Relaxed structures: SnGe10Si

One point defect at a time was put into SnGe10Si: Ge vacancy (site 3 of 10); Sn vacancy; Si-on-Sn antisite. The perfect cell has 48 atoms. Its lattice was held, and the atoms relaxed.

SnGe10Si (P3m1), relaxed in LDA (VASP):
{"group": "P3m1", "cell": {"a": 4.038, "c": 19.778}, "sites": [["Ge", "1a", 0, 0, 0.0002], ["Ge", "1a", 0, 0, 0.5091], ["Ge", "1a", 0, 0, 0.6323], ["Ge", "1b", "1/3", "2/3", 0.3233], ["Ge", "1b", "1/3", "2/3", 0.8363], ["Ge", "1b", "1/3", "2/3", 0.9601], ["Ge", "1c", "2/3", "1/3", 0.1587], ["Ge", "1c", "2/3", "1/3", 0.283], ["Ge", "1c", "2/3", "1/3", 0.6728], ["Ge", "1c", "2/3", "1/3", 0.7967], ["Si", "1a", 0, 0, 0.1213], ["Sn", "1b", "1/3", "2/3", 0.4561]]}

A neutral Ge vacancy (site 3 of 10) in SnGe10Si (P3m1), 48-atom cell, relaxed in r2SCAN (our DFT code):
{"group": "P3m1", "cell": {"a": 8.106, "c": 19.876}, "sites": [["Ge", "1a", 0, 0, 0.3233], ["Ge", "1a", 0, 0, 0.9376], ["Ge", "1b", "1/3", "2/3", 0.514], ["Ge", "1b", "1/3", "2/3", 0.6397], ["Ge", "1b", "1/3", "2/3", 0.9985], ["Ge", "1c", "2/3", "1/3", 0.1532], ["Ge", "1c", "2/3", "1/3", 0.28], ["Ge", "1c", "2/3", "1/3", 0.6749], ["Ge", "1c", "2/3", "1/3", 0.7991], ["Ge", "3d", 0.0035, 0.5017, 0.8359], ["Ge", "3d", 0.1536, 0.3073, 0.8048], ["Ge", "3d", 0.164, 0.328, 0.6791], ["Ge", "3d", 0.1665, 0.333, 0.1572], ["Ge", "3d", 0.1665, 0.333, 0.2821], ["Ge", "3d", 0.3243, 0.1621, 0.9946], ["Ge", "3d", 0.3324, 0.1662, 0.6344], ["Ge", "3d", 0.3332, 0.1666, 0.5107], ["Ge", "3d", 0.5003, 0.0006, 0.323], ["Ge", "3d", 0.5011, 0.0021, 0.9591], ["Si", "1b", "1/3", "2/3", 0.1196], ["Si", "3d", 0.3286, 0.1643, 0.1172], ["Sn", "1a", 0, 0, 0.457], ["Sn", "3d", 0.0019, 0.501, 0.4574]]}

A neutral Ge vacancy (site 3 of 10) in SnGe10Si (P3m1), 48-atom cell, relaxed in PBEsol (our DFT code):
{"group": "P3m1", "cell": {"a": 8.099, "c": 19.87}, "sites": [["Ge", "1a", 0, 0, 0.3226], ["Ge", "1a", 0, 0, 0.9306], ["Ge", "1b", "1/3", "2/3", 0.5164], ["Ge", "1b", "1/3", "2/3", 0.643], ["Ge", "1b", "1/3", "2/3", 0.9979], ["Ge", "1c", "2/3", "1/3", 0.1513], ["Ge", "1c", "2/3", "1/3", 0.2794], ["Ge", "1c", "2/3", "1/3", 0.6757], ["Ge", "1c", "2/3", "1/3", 0.8002], ["Ge", "3d", 0.0055, 0.5027, 0.8354], ["Ge", "3d", 0.1486, 0.2971, 0.8075], ["Ge", "3d", 0.1629, 0.3258, 0.6809], ["Ge", "3d", 0.1665, 0.3331, 0.2821], ["Ge", "3d", 0.1665, 0.3331, 0.1567], ["Ge", "3d", 0.3211, 0.1606, 0.993], ["Ge", "3d", 0.3325, 0.1662, 0.6351], ["Ge", "3d", 0.333, 0.1665, 0.511], ["Ge", "3d", 0.5003, 0.0007, 0.3225], ["Ge", "3d", 0.5012, 0.0025, 0.9589], ["Si", "1b", "1/3", "2/3", 0.1193], ["Si", "3d", 0.3272, 0.1636, 0.1162], ["Sn", "1a", 0, 0, 0.4566], ["Sn", "3d", 0.0031, 0.5015, 0.4576]]}

A neutral Sn vacancy in SnGe10Si (P3m1), 48-atom cell, relaxed in r2SCAN (our DFT code):
{"group": "P3m1", "cell": {"a": 8.106, "c": 19.876}, "sites": [["Ge", "1a", 0, 0, 0.3256], ["Ge", "1a", 0, 0, 0.8357], ["Ge", "1a", 0, 0, 0.9603], ["Ge", "1b", "1/3", "2/3", 0.0011], ["Ge", "1b", "1/3", "2/3", 0.5074], ["Ge", "1b", "1/3", "2/3", 0.6309], ["Ge", "1c", "2/3", "1/3", 0.1617], ["Ge", "1c", "2/3", "1/3", 0.2861], ["Ge", "1c", "2/3", "1/3", 0.6623], ["Ge", "1c", "2/3", "1/3", 0.7898], ["Ge", "3d", 0.1654, 0.3308, 0.6703], ["Ge", "3d", 0.1655, 0.331, 0.162], ["Ge", "3d", 0.1663, 0.3326, 0.7948], ["Ge", "3d", 0.1676, 0.3353, 0.2889], ["Ge", "3d", 0.2516, 0.1258, 0.4998], ["Ge", "3d", 0.3273, 0.1636, 0.6245], ["Ge", "3d", 0.3327, 0.1664, 0.0013], ["Ge", "3d", 0.5004, 0.0009, 0.9598], ["Ge", "3d", 0.5008, 0.0016, 0.3296], ["Ge", "3d", 0.5009, 0.0017, 0.8343], ["Si", "1b", "1/3", "2/3", 0.1244], ["Si", "3d", 0.3336, 0.1668, 0.1234], ["Sn", "3d", 0.5084, 0.0168, 0.4643]]}

A neutral Sn vacancy in SnGe10Si (P3m1), 48-atom cell, relaxed in PBEsol (our DFT code):
{"group": "P3m1", "cell": {"a": 8.099, "c": 19.87}, "sites": [["Ge", "1a", 0, 0, 0.3373], ["Ge", "1a", 0, 0, 0.8353], ["Ge", "1a", 0, 0, 0.9605], ["Ge", "1b", "1/3", "2/3", 0.0023], ["Ge", "1b", "1/3", "2/3", 0.5061], ["Ge", "1b", "1/3", "2/3", 0.63], ["Ge", "1c", "2/3", "1/3", 0.1619], ["Ge", "1c", "2/3", "1/3", 0.2868], ["Ge", "1c", "2/3", "1/3", 0.6606], ["Ge", "1c", "2/3", "1/3", 0.7886], ["Ge", "3d", 0.1648, 0.3295, 0.2908], ["Ge", "3d", 0.1651, 0.3302, 0.6689], ["Ge", "3d", 0.1652, 0.3303, 0.1635], ["Ge", "3d", 0.1662, 0.3325, 0.7941], ["Ge", "3d", 0.2443, 0.1221, 0.497], ["Ge", "3d", 0.3273, 0.1636, 0.6223], ["Ge", "3d", 0.3327, 0.1663, 0.0016], ["Ge", "3d", 0.5002, 0.0003, 0.3292], ["Ge", "3d", 0.5002, 0.0005, 0.96], ["Ge", "3d", 0.501, 0.002, 0.8339], ["Si", "1b", "1/3", "2/3", 0.1263], ["Si", "3d", 0.3331, 0.1666, 0.1242], ["Sn", "3d", 0.5101, 0.0201, 0.4638]]}

A neutral Si-on-Sn antisite in SnGe10Si (P3m1), 48-atom cell, relaxed in r2SCAN (our DFT code):
{"group": "P3m1", "cell": {"a": 8.106, "c": 19.876}, "sites": [["Ge", "1a", 0, 0, 0.3336], ["Ge", "1a", 0, 0, 0.8364], ["Ge", "1a", 0, 0, 0.9602], ["Ge", "1b", "1/3", "2/3", 0.0018], ["Ge", "1b", "1/3", "2/3", 0.5088], ["Ge", "1b", "1/3", "2/3", 0.6316], ["Ge", "1c", "2/3", "1/3", 0.16], ["Ge", "1c", "2/3", "1/3", 0.2841], ["Ge", "1c", "2/3", "1/3", 0.6673], ["Ge", "1c", "2/3", "1/3", 0.7928], ["Ge", "3d", 0.0007, 0.5003, 0.3243], ["Ge", "3d", 0.1648, 0.3296, 0.2861], ["Ge", "3d", 0.1655, 0.331, 0.1613], ["Ge", "3d", 0.1663, 0.3325, 0.6714], ["Ge", "3d", 0.1665, 0.333, 0.7953], ["Ge", "3d", 0.315, 0.1575, 0.5044], ["Ge", "3d", 0.3297, 0.1649, 0.6285], ["Ge", "3d", 0.3333, 0.1667, 0.001], ["Ge", "3d", 0.5001, 0.0002, 0.96], ["Ge", "3d", 0.5004, 0.0007, 0.8357], ["Si", "1a", 0, 0, 0.4585], ["Si", "1b", "1/3", "2/3", 0.124], ["Si", "3d", 0.3332, 0.1666, 0.1221], ["Sn", "3d", 0.0001, 0.5, 0.4569]]}

A neutral Si-on-Sn antisite in SnGe10Si (P3m1), 48-atom cell, relaxed in PBEsol (our DFT code):
{"group": "P3m1", "cell": {"a": 8.099, "c": 19.87}, "sites": [["Ge", "1a", 0, 0, 0.3333], ["Ge", "1a", 0, 0, 0.8367], ["Ge", "1a", 0, 0, 0.9605], ["Ge", "1b", "1/3", "2/3", 0.0019], ["Ge", "1b", "1/3", "2/3", 0.5092], ["Ge", "1b", "1/3", "2/3", 0.632], ["Ge", "1c", "2/3", "1/3", 0.1596], ["Ge", "1c", "2/3", "1/3", 0.2838], ["Ge", "1c", "2/3", "1/3", 0.6675], ["Ge", "1c", "2/3", "1/3", 0.793], ["Ge", "3d", 0.001, 0.5005, 0.3238], ["Ge", "3d", 0.1646, 0.3292, 0.2857], ["Ge", "3d", 0.1655, 0.331, 0.1609], ["Ge", "3d", 0.166, 0.3321, 0.6719], ["Ge", "3d", 0.1665, 0.333, 0.7957], ["Ge", "3d", 0.3146, 0.1573, 0.5047], ["Ge", "3d", 0.3296, 0.1648, 0.6287], ["Ge", "3d", 0.3335, 0.1668, 0.0011], ["Ge", "3d", 0.5001, 0.0001, 0.9603], ["Ge", "3d", 0.5004, 0.0009, 0.8359], ["Si", "1a", 0, 0, 0.4577], ["Si", "1b", "1/3", "2/3", 0.1241], ["Si", "3d", 0.3333, 0.1667, 0.1221], ["Sn", "3d", 0.5001, 0.0003, 0.4561]]}

A neutral Si-on-Sn antisite in SnGe10Si (P3m1), 48-atom cell, relaxed in LDA (VASP):
{"group": "P3m1", "cell": {"a": 8.076, "c": 19.778}, "sites": [["Ge", "1a", 0, 0, 0.3332], ["Ge", "1a", 0, 0, 0.8366], ["Ge", "1a", 0, 0, 0.9605], ["Ge", "1b", "1/3", "2/3", 0.0018], ["Ge", "1b", "1/3", "2/3", 0.5091], ["Ge", "1b", "1/3", "2/3", 0.632], ["Ge", "1c", "2/3", "1/3", 0.1596], ["Ge", "1c", "2/3", "1/3", 0.284], ["Ge", "1c", "2/3", "1/3", 0.6674], ["Ge", "1c", "2/3", "1/3", 0.7929], ["Ge", "3d", 0.001, 0.5005, 0.3239], ["Ge", "3d", 0.1647, 0.3293, 0.2858], ["Ge", "3d", 0.1655, 0.3311, 0.161], ["Ge", "3d", 0.166, 0.3321, 0.6718], ["Ge", "3d", 0.1665, 0.333, 0.7957], ["Ge", "3d", 0.3148, 0.1574, 0.5046], ["Ge", "3d", 0.3297, 0.1648, 0.6287], ["Ge", "3d", 0.3336, 0.1668, 0.001], ["Ge", "3d", 0.5001, 0.0001, 0.9602], ["Ge", "3d", 0.5004, 0.0009, 0.8358], ["Si", "1a", 0, 0, 0.4577], ["Si", "1b", "1/3", "2/3", 0.1241], ["Si", "3d", 0.3334, 0.1667, 0.1222], ["Sn", "3d", 0.5001, 0.0003, 0.4563]]}
